Relaxed structures: RuNiCu

In RuNiCu, every Cu atom was replaced by Al, Pd or Ag. Each began in the structure of RuNiCu, and the atoms and the lattice relaxed within its symmetry.

RuNiAg (Fmm2), held on the lattice of RuNiCu, relaxed in PBE:
{"group": "Fmm2", "cell": {"a": 2.728, "b": 4.297, "c": 12.878}, "sites": [["Ag", "4a", 0, 0, 0.6725], ["Ni", "4a", 0, 0, 0.3372], ["Ru", "4a", 0, 0, 0.9903]]}
